Relaxed structures from a DFT study of P on O's site in Pb2ZrTiO6 (R3m)

They can include metastable forms and reference structures, such as a clean host or a free molecule. Learned potentials proposed many of the starting structures, and made any amorphous part.

A periodic cell (O35PPb12Ti6Zr6, charge +5), relaxed in r2SCAN:
60
Lattice="5.7339 -6.621 -4.7477 -2.867 8.2762 -4.7477 5.7339 6.621 4.7477" pbc="T T T"
O 4.155 2.474 -7.598
Ti 2.882 1.638 -6.292
O 4.23 5.87 -5.406
O 4.238 0.722 -5.289
O 2.788 3.268 -5.261
O 7.126 5.642 -5.295
O 1.372 5.785 -5.236
O 5.902 -1.737 -5.146
Pb 6.056 3.187 -4.927
Pb 0.235 3.275 -4.88
Pb 2.366 8.008 -4.761
Zr 5.579 0.075 -3.981
Zr 2.95 4.912 -3.96
Zr 8.674 5.018 -3.872
O 5.555 1.817 -2.913
O 2.684 6.712 -2.879
O 4.337 -0.954 -2.767
O 1.58 -0.758 -2.795
O 1.4 4.063 -2.813
O 7.129 4.061 -2.832
O 8.537 6.719 -2.845
O 7.191 9.006 -2.817
O 1.435 9.101 -2.766
O 4.189 9.104 -2.813
O 4.374 4.293 -2.683
Pb 5.768 -3.336 -2.516
Pb 2.797 1.6 -2.504
Pb 0.148 6.543 -2.501
Pb 5.914 6.64 -2.5
Ti 8.75 -1.889 -1.56
Ti 2.835 -1.7 -1.553
Ti 5.609 3.362 -1.64
Ti 2.967 8.225 -1.565
P 7.253 0.67 -1.496
Ti 0.047 3.336 -1.452
O 7.098 2.041 -0.76
O 8.381 -0.01 -0.64
O 1.368 2.304 -0.594
O 10.017 2.436 -0.563
O 4.26 7.287 -0.58
O 7.151 7.404 -0.564
O 4.271 12.396 -0.594
O 2.912 -0.046 -0.465
O 4.259 2.55 -0.522
O 1.436 7.407 -0.471
O 5.943 4.799 -0.417
Pb 2.933 4.987 -0.353
O 2.86 9.798 -0.421
Pb 8.547 5.008 -0.184
Pb 0.159 0.094 -0.13
Zr 2.856 1.706 0.867
Zr 8.704 1.672 0.909
Zr 5.738 6.494 0.863
O 8.448 3.414 1.831
O 2.585 3.529 1.805
O 5.649 8.345 1.804
Pb 3.374 8.599 1.757
O 4.068 5.756 1.891
O 4.386 10.721 1.977
Pb 5.935 3.102 2.201

A periodic cell (O35PPb12Ti6Zr6, charge +4, atomic moments summing to 0.7 μB), relaxed in r2SCAN:
60
Lattice="5.7339 -6.621 -4.7477 -2.867 8.2762 -4.7477 5.7339 6.621 4.7477" pbc="T T T"
O 4.137 2.488 -7.595
Ti 2.885 1.631 -6.291
O 4.218 5.863 -5.395
O 4.244 0.73 -5.283
O 2.777 3.264 -5.258
O 7.118 5.678 -5.268
O 1.345 5.752 -5.237
O 5.926 -1.711 -5.149
Pb 6.059 3.185 -4.951
Pb 0.248 3.283 -4.872
Pb 2.384 8.011 -4.789
Zr 5.588 0.074 -3.958
Zr 2.959 4.919 -3.943
Zr 8.688 5.005 -3.862
O 5.538 1.824 -2.916
O 8.54 6.727 -2.853
O 4.331 -0.966 -2.76
O 1.594 -0.78 -2.834
O 1.429 4.057 -2.805
O 7.14 4.061 -2.837
O -1.288 4.17 -2.768
O 2.692 6.675 -2.806
O 7.167 9.004 -2.828
O 4.169 9.09 -2.825
O 4.386 4.278 -2.682
O 1.391 9.115 -2.7
Pb 5.757 -3.346 -2.507
Pb 2.744 1.61 -2.502
Pb 0.157 6.535 -2.487
Pb 5.922 6.631 -2.505
P 7.262 0.64 -1.588
Ti 5.626 3.34 -1.63
Ti 2.959 8.223 -1.581
Ti 8.751 -1.871 -1.547
Ti 2.823 -1.697 -1.541
Ti 0.033 3.338 -1.453
O 7.089 2.02 -0.79
O 8.393 -0.033 -0.653
O 1.373 2.336 -0.57
O 10.032 2.463 -0.55
O 4.273 7.32 -0.564
O 7.155 7.398 -0.575
O 4.249 12.407 -0.606
O 2.832 -0.046 -0.479
O 4.256 2.556 -0.506
O 2.854 9.863 -0.482
O 5.95 4.802 -0.43
Pb 2.941 4.961 -0.356
O 1.441 7.45 -0.426
Pb 8.547 4.988 -0.159
Pb 0.161 0.091 -0.131
Zr 8.68 1.65 0.868
Zr 2.859 1.704 0.877
Zr 5.74 6.502 0.861
Pb 3.358 8.568 1.682
O 8.429 3.389 1.819
O 2.585 3.532 1.815
O 5.744 8.335 1.834
O 4.087 5.751 1.889
Pb 5.924 3.089 2.214

A periodic cell (O35PPb12Ti6Zr6, charge +5), relaxed in r2SCAN:
60
Lattice="5.7339 -6.621 -4.7477 -2.867 8.2762 -4.7477 5.7339 6.621 4.7477" pbc="T T T"
O 4.128 2.552 -7.613
Ti 2.925 1.681 -6.289
O 1.833 6.059 -5.502
O 4.326 0.912 -5.293
O 7.295 5.826 -5.266
O 4.251 5.941 -5.304
O 2.735 3.316 -5.239
O 5.717 -1.719 -5.137
Pb 0.236 3.168 -5.1
Pb 6.115 3.224 -5
Zr 5.625 0.069 -4.063
Zr 2.94 4.854 -3.802
Pb 5.522 -3.75 -3.142
O 4.102 -0.716 -2.883
O 1.257 4.205 -2.893
O 5.736 1.718 -2.782
O 7.072 4.193 -2.834
O 2.742 6.676 -2.778
O 8.554 6.73 -2.833
O 1.377 9.092 -2.764
O 4.13 9.139 -2.836
O 7.166 9.091 -2.769
Pb 8.933 1.675 -2.712
O 4.288 4.042 -2.673
Pb 0.274 6.794 -2.678
Pb 6.061 6.547 -2.576
Pb 3.085 1.665 -2.477
Ti 2.867 -1.552 -1.666
Ti 8.976 -1.65 -1.567
Ti 5.89 3.33 -1.639
Ti 0.104 3.375 -1.62
Ti 2.972 8.217 -1.496
P 6.014 -1.667 -1.42
O 8.521 -0.037 -0.658
O 7.172 7.488 -0.556
O 2.85 -0.043 -0.452
O 4.325 2.45 -0.462
O 1.401 2.483 -0.537
O 5.669 4.981 -0.535
O 1.451 7.491 -0.451
O 4.289 7.458 -0.497
O 4.517 12.349 -0.453
O 7.109 2.519 -0.444
O 10.08 2.496 -0.416
Pb 3.218 5.005 -0.361
O 2.82 9.892 -0.446
Pb 8.8 4.728 -0.328
Pb 0.312 -0.054 -0.241
Pb 5.575 0.548 0.036
Zr 8.604 1.497 0.716
Zr 5.876 6.625 0.801
Zr 3.084 11.598 0.849
Zr 2.828 1.855 0.911
O 4.154 5.874 1.832
O 8.628 3.379 1.905
O 2.714 3.6 1.926
O 5.661 8.386 1.882
O 7.127 5.712 2.092
Pb 6.125 3.271 2.201
O 4.245 10.671 2.163

A periodic cell (O35PPb12Ti6Zr6, charge +4, atomic moments summing to 0.7 μB), relaxed in r2SCAN:
60
Lattice="5.7339 -6.621 -4.7477 -2.867 8.2762 -4.7477 5.7339 6.621 4.7477" pbc="T T T"
O 4.204 2.407 -7.573
Pb 2.376 4.84 -7.128
Ti 2.928 1.65 -6.273
O 5.581 -1.593 -5.394
O 4.199 5.944 -5.375
O 2.74 3.29 -5.261
O 1.314 5.831 -5.173
O 4.231 0.908 -5.106
O 7.09 5.785 -5.124
Pb 0.183 3.19 -4.83
Pb 5.935 3.23 -4.805
Zr 5.618 0.006 -4.01
Zr 2.97 4.96 -3.973
Zr 8.672 4.95 -3.851
P 7.29 -2.457 -3.827
O 4.368 3.995 -2.875
O 4.252 -0.937 -2.766
O 7.126 4.022 -2.815
O 1.404 4.077 -2.792
O 2.8 6.662 -2.781
O 7.181 8.984 -2.79
O 4.161 9.07 -2.826
O 5.813 1.61 -2.735
O 0.124 1.694 -2.668
O 8.53 6.657 -2.731
O 1.456 9.024 -2.742
Pb 3.035 1.783 -2.591
Pb 0.292 6.578 -2.58
Pb 8.708 1.665 -2.531
Pb 6.021 6.647 -2.44
Ti -0.092 3.369 -1.591
Ti 2.834 -1.582 -1.471
Ti 5.81 3.233 -1.493
Ti 2.927 8.345 -1.473
Ti 8.758 -1.659 -1.365
Pb 3.346 5.241 -0.774
O 8.395 0.016 -0.584
O 2.682 0.091 -0.546
O 4.258 2.506 -0.531
O 10.027 2.477 -0.512
O 5.732 4.966 -0.539
O 1.441 7.447 -0.462
O 7.141 7.459 -0.475
O 2.811 9.951 -0.521
O 4.222 12.514 -0.498
O 7.127 2.532 -0.415
O 4.271 7.49 -0.428
Pb 5.879 -0.079 -0.123
O 1.366 2.945 -0.102
Pb 8.536 4.926 -0.079
Pb 0.138 -0.04 -0.046
Zr 8.614 1.591 0.838
Zr 2.984 1.552 0.872
Zr 5.749 6.616 0.963
O 2.66 3.5 1.893
O 7.217 5.631 1.907
O 4.376 10.581 1.895
O 8.519 3.326 1.991
O 4.089 5.815 1.993
Pb 6.009 3.275 2.212

A periodic cell (O35PPb12Ti6Zr6, charge +4, atomic moments summing to 0.7 μB), relaxed in r2SCAN:
60
Lattice="5.7339 -6.621 -4.7477 -2.867 8.2762 -4.7477 5.7339 6.621 4.7477" pbc="T T T"
O 4.226 2.328 -7.564
Pb 2.554 4.935 -7.059
Ti 2.923 1.676 -6.31
O 4.131 5.964 -5.353
O 5.801 -1.687 -5.265
O 2.764 3.317 -5.269
O 4.18 0.908 -5.081
Pb 0.214 3.277 -5.095
O 1.287 5.821 -5.073
Pb 5.986 3.41 -5.011
O 7.038 5.829 -5.011
P 6.917 -2.281 -4.267
Zr 5.548 0.186 -3.934
Zr 2.97 4.961 -3.893
Zr 8.697 4.97 -3.858
O 1.473 3.919 -2.756
O 7.191 3.921 -2.817
O 4.427 4.006 -2.848
O 4.2 9.034 -2.798
O 7.187 8.954 -2.795
O 4.339 -0.981 -2.688
Pb 8.552 1.621 -2.672
O 1.42 8.921 -2.729
Pb 2.911 1.852 -2.554
O 2.79 6.607 -2.647
O 8.494 6.576 -2.613
Pb 0.324 6.754 -2.599
O 0.237 1.529 -2.461
O 5.904 1.526 -2.513
Pb 6.04 6.675 -2.5
Ti -0.107 3.196 -1.745
Ti 8.771 -1.743 -1.462
Ti 2.888 -1.549 -1.456
Ti 5.842 3.259 -1.512
Ti 2.971 8.345 -1.491
O 8.338 0.034 -0.678
O 5.861 5.015 -0.56
Pb 3.445 5.202 -0.64
O 2.764 9.991 -0.566
O 2.677 0.113 -0.548
O 10.014 2.539 -0.524
O 4.26 2.603 -0.485
O 4.207 12.563 -0.476
O 7.082 7.58 -0.434
O 7.138 2.629 -0.318
O 1.41 7.479 -0.341
O 4.253 7.557 -0.335
Pb 5.912 -0.065 -0.204
Pb 0.216 -0.04 -0.144
O 1.333 2.868 -0.106
Pb 8.521 4.838 -0.091
Zr 8.672 1.586 0.77
Zr 3.004 1.701 0.937
Zr 5.808 6.615 0.913
O 4.435 10.528 1.82
O 7.282 5.616 1.878
O 4.147 5.741 1.957
O 8.565 3.265 2.055
O 2.862 3.299 2.177
Pb 6.064 3.284 2.159

A periodic cell (O35PPb12Ti6Zr6, charge -1), relaxed in r2SCAN:
60
Lattice="5.7339 -6.621 -4.7477 -2.867 8.2762 -4.7477 5.7339 6.621 4.7477" pbc="T T T"
O 4.23 2.405 -7.752
Ti 2.737 1.672 -6.35
O 5.718 -1.581 -5.48
O 4.378 1.026 -5.526
O 3.018 3.349 -5.362
O 1.642 5.945 -5.433
Pb 5.53 3.338 -5.087
O -1.135 5.693 -5.125
O 4.705 5.675 -4.886
Zr 5.42 0.092 -4.117
Zr 2.807 5.006 -3.986
Zr 8.577 4.908 -3.862
O 4.012 -0.815 -3.046
O 1.38 4.02 -2.971
O 5.703 1.759 -2.926
O 7.074 4.081 -2.854
O 1.466 8.922 -2.867
O 4.281 8.953 -2.874
Pb 8.187 1.579 -2.767
O 4.261 4.016 -2.754
O 2.979 6.615 -2.753
O 8.71 6.636 -2.786
Pb -0.226 6.804 -2.79
O 7.213 9.016 -2.799
Pb 5.482 -3.336 -2.688
P 7.103 -1.006 -2.673
O 0.159 1.613 -2.686
Pb 2.607 1.849 -2.614
Pb 5.453 6.745 -2.633
Ti 2.818 -1.613 -1.594
Ti -0.096 3.337 -1.585
Ti 5.604 3.368 -1.63
Ti 2.767 8.313 -1.615
Ti 8.802 -1.764 -1.311
O 7.199 2.353 -0.65
O 2.911 -0.005 -0.596
O 2.967 9.919 -0.599
O 1.848 12.486 -0.594
O 4.435 2.424 -0.456
O 1.543 2.683 -0.541
O 5.843 4.9 -0.508
O 1.51 7.466 -0.497
O 4.334 7.496 -0.497
Pb 5.55 0.14 -0.359
O 10.2 2.468 -0.419
Pb 2.559 5.133 -0.358
O 7.349 7.399 -0.389
O 8.895 -0.128 -0.348
Pb 5.495 10.007 -0.287
Pb 8.293 5.001 -0.216
Zr 2.842 1.747 0.805
Zr 8.525 1.655 0.753
Zr 5.617 6.634 0.834
O 4.393 10.544 1.833
O 8.682 3.313 1.933
O 4.327 5.614 1.945
O 7.139 5.558 1.933
Pb 5.623 3.444 2.086
O 3.097 3.161 2.216
Pb 5.637 6.717 4.505

A periodic cell (O35PPb12Ti6Zr6, charge +5), relaxed in r2SCAN:
60
Lattice="5.7339 -6.621 -4.7477 -2.867 8.2762 -4.7477 5.7339 6.621 4.7477" pbc="T T T"
O 4.22 2.412 -7.576
Pb 2.355 4.856 -7.114
Ti 2.93 1.656 -6.292
O 5.59 -1.604 -5.373
O 4.207 5.952 -5.381
O 2.727 3.339 -5.309
O 1.344 5.82 -5.193
O 4.216 0.933 -5.102
O 7.098 5.793 -5.139
Pb 0.179 3.194 -4.843
Pb 5.949 3.242 -4.798
Zr 5.598 0.034 -4.019
Zr 2.974 4.957 -3.971
Zr 8.661 4.971 -3.854
P 7.302 -2.552 -3.847
O 4.275 -0.937 -2.761
O 4.321 4.007 -2.809
O 1.39 4.071 -2.802
O 7.105 4.053 -2.804
O 7.214 9.043 -2.805
O 4.174 9.062 -2.81
O 5.799 1.631 -2.723
O 0.103 1.691 -2.667
O 2.827 6.595 -2.696
O 8.528 6.687 -2.743
O 1.481 8.966 -2.74
Pb 8.709 1.668 -2.561
Pb 3.024 1.797 -2.573
Pb 0.299 6.539 -2.569
Pb 6.006 6.659 -2.441
Ti -0.117 3.372 -1.612
Ti 2.833 -1.585 -1.481
Ti 5.798 3.232 -1.489
Ti 2.925 8.351 -1.463
Ti 8.76 -1.64 -1.367
Pb 3.346 5.268 -0.745
O 8.391 0.031 -0.595
O 2.693 0.071 -0.554
O 5.641 4.988 -0.55
O 4.259 2.487 -0.508
O 10.027 2.489 -0.515
O 7.128 7.479 -0.487
O 2.795 9.944 -0.502
O 4.237 12.497 -0.506
O 7.12 2.58 -0.383
O 1.44 7.448 -0.432
O 4.253 7.448 -0.422
Pb 5.893 -0.078 -0.145
Pb 0.134 -0.019 -0.051
O 1.384 2.906 -0.126
Pb 8.565 4.911 -0.096
Zr 8.611 1.592 0.827
Zr 3.014 1.495 0.875
Zr 5.761 6.618 0.963
O 2.661 3.478 1.867
O 7.224 5.599 1.891
O 4.358 10.597 1.898
O 8.599 3.32 1.998
O 4.075 5.81 1.98
Pb 6.011 3.28 2.213

A periodic cell (O77PPb26Ti13Zr13, charge -1), relaxed in r2SCAN:
130
Lattice="11.4679 -3.3105 4.7477 8.6009 1.6552 -9.4954 2.867 8.2762 9.4954" pbc="T T T"
O 9.984 2.404 -7.628
Ti 8.544 1.653 -6.245
O 10.117 0.929 -5.293
O 15.848 0.886 -5.279
O 8.618 3.323 -5.327
O 7.301 0.783 -5.191
O 13.01 0.843 -5.205
Pb 11.365 3.341 -4.814
Zr 11.426 0.043 -3.88
Zr 17.175 -0.017 -3.869
Zr 8.583 4.972 -3.896
O 18.751 -0.95 -2.869
O 7.071 4.101 -2.898
O 12.848 4.066 -2.93
O 12.961 -0.897 -2.838
O 15.704 -0.872 -2.826
O 11.567 1.734 -2.791
O 17.401 1.651 -2.756
O 10.109 4.008 -2.843
O 5.913 1.675 -2.742
Pb 8.389 1.709 -2.464
Pb 14.187 1.79 -2.539
Pb 11.288 6.666 -2.499
Ti 14.292 -1.615 -1.541
Ti 11.427 3.329 -1.498
Ti 5.661 3.359 -1.537
Ti 17.168 3.355 -1.53
O 2.899 0.011 -0.574
O 8.668 0.055 -0.55
O 13.025 2.556 -0.59
O 18.784 2.59 -0.572
O 11.554 4.989 -0.6
O 14.375 -0.061 -0.525
O 4.428 2.424 -0.486
O 7.27 2.667 -0.48
O 17.201 4.939 -0.54
O 10.107 7.502 -0.548
O 15.975 2.334 -0.421
O 10.193 2.472 -0.399
O 13.066 7.384 -0.431
Pb 8.366 5.111 -0.189
Pb 14.22 5.11 -0.157
Pb 11.315 -0.016 -0.102
Pb 5.627 0.053 -0.115
Pb 17.084 0.141 -0.141
Zr 14.286 1.674 0.85
Zr 2.838 1.658 0.857
Zr 8.592 1.717 0.905
Zr 11.398 6.617 0.873
O 15.625 5.786 1.76
O 11.671 -1.627 1.943
O 10.103 0.582 1.877
O 15.807 0.609 1.858
O 4.376 0.654 1.875
O 7.128 0.719 1.857
O 12.851 0.756 1.903
O 3.057 3.356 1.947
O 20.239 3.375 1.907
O 10.065 5.623 1.936
O 12.942 5.611 1.894
O 18.674 5.631 1.88
O 14.495 3.335 1.955
O 11.616 8.309 1.965
Pb 5.536 3.281 2.149
Pb 17.005 3.455 2.063
P 7.096 5.618 2.132
Pb 8.264 8.205 2.121
Pb 8.443 -1.539 2.232
Pb 14.161 -1.545 2.226
Pb 11.374 3.373 2.199
Pb 14.154 8.361 2.229
O 8.902 3.161 2.256
Ti 5.707 0.015 3.239
Ti 11.417 0.001 3.238
Ti 14.255 5.022 3.205
Ti 20.007 5.001 3.221
Ti 8.818 4.848 3.502
O 15.927 4.425 3.972
O 5.817 1.683 4.146
O 17.07 1.721 4.072
O 4.521 4.289 4.123
O 10.147 -0.941 4.242
O 12.991 -0.777 4.197
O 11.484 1.614 4.207
O 18.73 4.057 4.193
O 10.473 4.243 4.206
O 20.046 6.592 4.205
O 14.336 6.666 4.157
O 1.648 4.036 4.316
O 13.18 4.023 4.368
O 8.881 6.496 4.435
Pb 8.517 1.647 4.649
Pb 14.122 1.654 4.592
O 7.616 3.96 4.64
Pb 5.625 6.708 4.565
Pb 17.093 6.744 4.623
Pb 11.381 6.696 4.682
Zr 16.905 3.433 5.424
Zr 5.74 3.338 5.595
Zr 8.577 8.311 5.593
Zr 11.494 3.301 5.714
O 15.449 2.606 6.488
O 17.233 5.13 6.512
O 9.885 2.472 6.593
O 7.137 7.355 6.628
O 7.135 2.182 6.726
O 12.875 2.189 6.718
O 4.358 7.292 6.685
O 10.155 7.387 6.711
O 12.872 7.396 6.67
O 5.908 4.968 6.763
O 11.63 5.005 6.779
Pb 8.428 5.143 6.933
Pb 11.306 0.004 6.998
Pb 14.206 5.119 7.023
Ti 14.311 1.669 7.979
Ti 5.695 6.657 7.983
Ti 11.435 6.669 8.016
O 14.326 3.303 8.934
O 18.664 5.672 8.88
O 15.863 5.698 8.952
O 7.277 5.932 8.958
O 13.017 5.933 8.996
O 10.181 5.787 9.077
Pb 11.371 3.348 9.43
Zr 8.56 5.021 10.339
Zr 14.313 4.958 10.378
O 12.812 4.104 11.38
O 8.734 6.654 11.498
Pb 14.245 4.996 14.175

A periodic cell (O77PPb26Ti13Zr13, charge +1), relaxed in r2SCAN:
130
Lattice="11.4679 -3.3105 4.7477 8.6009 1.6552 -9.4954 2.867 8.2762 9.4954" pbc="T T T"
O 9.964 2.379 -7.591
Ti 8.541 1.688 -6.24
O 15.727 0.743 -5.274
O 7.231 0.784 -5.251
O 10.055 0.824 -5.264
O 12.962 0.762 -5.269
O 8.627 3.286 -5.292
Pb 11.419 3.374 -4.767
Zr 8.595 5.014 -3.961
Zr 11.475 0.058 -3.853
Zr 17.195 0.053 -3.889
O 13.02 -1.029 -2.914
O 15.751 -1.034 -2.857
O 18.715 -0.922 -2.856
O 7.142 4.059 -2.862
O 10.136 4.079 -2.875
O 17.242 1.691 -2.783
O 5.805 1.77 -2.846
O 11.538 1.753 -2.832
O 12.876 4.054 -2.849
Pb 8.407 1.812 -2.539
Pb 14.288 1.945 -2.521
Pb 11.391 6.786 -2.464
Ti 5.647 3.347 -1.562
Ti 14.31 -1.597 -1.536
Ti 11.432 3.359 -1.49
Ti 17.175 3.364 -1.498
Pb 8.49 5.3 -0.706
O 4.305 2.438 -0.56
O 7.121 2.411 -0.573
O 12.921 2.486 -0.564
O 18.655 2.457 -0.569
O 12.86 7.451 -0.57
O 2.908 -0.05 -0.49
O 14.357 -0.082 -0.538
O 15.852 2.391 -0.485
O 10.071 2.48 -0.505
O 11.501 4.947 -0.508
O 17.261 4.902 -0.451
O 9.949 7.33 -0.487
O 8.716 -0.02 -0.369
Pb 14.249 5.196 -0.19
Pb 5.621 0.15 -0.119
Pb 11.299 0.154 -0.061
Pb 17.123 0.158 -0.126
Zr 2.782 1.646 0.842
Zr 14.284 1.709 0.843
Zr 8.535 1.783 0.839
Zr 11.372 6.612 0.924
O 11.422 -1.497 1.84
O 15.81 0.687 1.837
O 8.262 3.676 1.784
P 7.44 5.165 1.807
O 13.085 5.777 1.803
O 12.868 0.735 1.93
O 4.371 0.759 1.9
O 7.164 0.759 1.95
O 2.847 3.396 1.852
O 14.403 3.378 1.926
O 20.115 3.385 1.899
O 18.785 5.808 1.856
O 11.561 8.345 1.914
O 10.103 0.967 1.98
O 15.8 5.694 1.959
Pb 16.98 3.518 2.078
Pb 8.364 8.463 2.14
Pb 14.195 -1.475 2.218
Pb 8.448 -1.409 2.203
Pb 5.346 3.346 2.151
Pb 11.543 3.44 2.244
O 10.293 5.603 2.286
Pb 14.175 8.398 2.255
Ti 5.695 0.066 3.241
Ti 14.273 5.064 3.21
Ti 20.004 5.074 3.192
Ti 11.411 0.052 3.258
Ti 8.859 4.977 3.619
O 12.881 -0.942 4.145
O 17.136 1.655 4.077
O 10.115 3.668 4.127
O 18.612 4.112 4.086
O 10.034 -0.838 4.207
O 4.363 4.146 4.153
O 12.88 4.149 4.166
O 15.706 4.186 4.19
O 14.309 6.636 4.194
O 5.755 1.619 4.252
O 20.098 6.558 4.265
O 11.666 1.509 4.366
Pb 5.536 6.835 4.442
Pb 17.153 6.857 4.529
Pb 14.158 1.671 4.631
O 7.474 4.034 4.559
O 8.895 6.484 4.595
Pb 8.543 1.758 4.706
Pb 11.473 6.858 4.675
Zr 17.017 3.341 5.426
Zr 5.722 3.401 5.586
Zr 8.556 8.346 5.638
Zr 11.466 3.369 5.677
O 15.64 2.397 6.594
O 11.431 5.112 6.633
O 4.428 7.447 6.621
O 7.166 2.32 6.738
O 9.963 2.385 6.666
O 12.968 2.456 6.703
O 5.779 5.03 6.731
O 17.418 4.784 6.754
O 7.217 7.339 6.779
O 12.957 7.349 6.751
O 10.237 7.607 6.757
Pb 11.372 0.125 6.978
Pb 8.36 5.148 6.982
Pb 14.197 5.176 7.003
Ti 14.294 1.734 7.978
Ti 5.658 6.693 7.957
Ti 11.4 6.718 8.001
O 12.951 0.798 8.931
O 12.877 5.694 8.946
O 15.811 5.698 8.912
O 14.441 3.268 9.008
O 7.086 5.724 9.019
O 18.649 5.709 8.965
O 10.06 5.816 8.971
Pb 11.372 3.475 9.384
Zr 8.559 5.061 10.342
Zr 14.28 5.038 10.374
O 8.672 6.726 11.422
O 12.922 4.006 11.46
Pb 14.27 4.986 14.204

A periodic cell (O77PPb26Ti13Zr13, charge +3), relaxed in r2SCAN:
130
Lattice="11.4679 -3.3105 4.7477 8.6009 1.6552 -9.4954 2.867 8.2762 9.4954" pbc="T T T"
O 9.927 2.374 -7.628
Ti 8.623 1.639 -6.272
O 8.554 3.253 -5.351
O 7.187 0.769 -5.29
O 10.013 0.764 -5.311
O 12.904 0.777 -5.338
O 15.774 0.856 -5.294
Pb 11.54 3.318 -4.803
Zr 8.636 4.947 -4.1
Zr 11.527 -0.004 -3.87
Zr 17.239 0.024 -3.898
O 12.976 -0.994 -2.875
O 18.653 -0.996 -2.869
O 15.694 -0.875 -2.878
O 11.542 1.739 -2.892
O 17.241 1.744 -2.873
O 5.717 1.808 -2.894
O 10.044 4.001 -2.915
O 7.112 4.124 -2.886
O 12.758 4.133 -2.858
Pb 11.704 6.717 -2.572
Pb 8.646 1.716 -2.528
Pb 14.42 1.64 -2.442
Ti 14.378 -1.672 -1.49
Ti 5.755 3.335 -1.514
Ti 11.525 3.278 -1.521
Ti 17.197 3.326 -1.52
Pb 8.807 5.135 -1.037
O 14.318 -0.018 -0.572
O 4.327 2.401 -0.579
O 7.158 2.376 -0.645
O 10.061 2.404 -0.622
O 12.928 2.49 -0.57
O 18.652 2.486 -0.618
O 11.353 4.919 -0.571
O 17.179 4.952 -0.554
O 9.968 7.404 -0.594
O 2.799 -0.044 -0.525
O 8.648 -0.042 -0.45
O 15.805 2.44 -0.549
O 12.864 7.409 -0.536
Pb 17.21 0.016 -0.051
Pb 5.785 0.121 -0.064
Pb 11.474 0.067 -0.048
Pb 14.381 4.963 -0.048
Zr 8.613 1.702 0.796
Zr 11.461 6.599 0.788
Zr 2.847 1.62 0.861
Zr 14.376 1.65 0.879
O 8.422 3.629 1.642
P 8.149 5.223 1.575
O 20.031 3.328 1.841
O 18.661 5.647 1.845
O 11.408 -1.516 1.858
O 15.828 0.738 1.909
O 4.41 0.812 1.878
O 7.112 0.827 1.89
O 12.799 0.818 1.885
O 10.081 0.877 1.929
O 2.981 3.377 1.854
O 14.321 3.415 1.857
O 12.857 5.667 1.911
O 9.669 5.772 1.881
O 15.629 5.788 1.857
O 11.412 8.297 1.867
Pb 17.368 3.419 2.126
Pb 8.676 -1.456 2.25
Pb 14.443 -1.626 2.287
Pb 5.507 3.174 2.289
Pb 11.642 3.254 2.287
Pb 14.358 8.27 2.304
Pb 8.68 8.525 2.276
Ti 14.318 4.976 3.223
Ti 20.093 5.048 3.209
Ti 5.757 -0.011 3.253
Ti 11.518 0.018 3.254
Ti 8.67 4.962 3.783
O 18.627 4.12 4.087
O 10.036 -0.815 4.184
O 12.918 -0.848 4.18
O 5.645 1.635 4.212
O 17.211 1.606 4.212
O 10.192 3.978 4.159
O 4.311 4.117 4.198
O 12.979 4.056 4.192
O 15.784 4.164 4.187
O 14.254 6.6 4.171
O 20.017 6.614 4.183
O 11.545 1.589 4.257
O 7.207 4.043 4.337
O 8.561 6.619 4.43
Pb 8.682 1.631 4.704
Pb 14.361 1.624 4.681
Pb 17.289 6.647 4.697
Pb 5.703 6.703 4.707
Pb 11.58 6.77 4.695
Zr 17.148 3.364 5.437
Zr 11.548 3.353 5.648
Zr 5.753 3.289 5.662
Zr 8.634 8.315 5.687
O 9.994 2.421 6.627
O 13.036 2.36 6.624
O 15.786 2.43 6.64
O 17.321 4.984 6.628
O 11.461 5.08 6.647
O 12.817 7.428 6.637
O 7.228 2.357 6.671
O 5.657 5.061 6.654
O 4.313 7.348 6.653
O 10.118 7.447 6.74
O 7.017 7.485 6.68
Pb 11.493 0.172 6.909
Pb 8.73 4.985 7.141
Pb 14.425 5.029 7.051
Ti 14.397 1.697 7.976
Ti 5.793 6.641 7.991
Ti 11.505 6.659 8.004
O 12.94 0.785 8.854
O 15.822 5.714 8.938
O 7.183 5.787 8.921
O 12.944 5.776 8.896
O 18.668 5.819 8.948
O 14.364 3.285 8.954
O 10.081 5.732 8.959
Pb 11.484 3.404 9.417
Pb 2.937 8.229 9.43
Zr 8.604 5.024 10.392
Zr 14.326 5.01 10.373
O 12.768 4.111 11.344
O 8.626 6.74 11.399
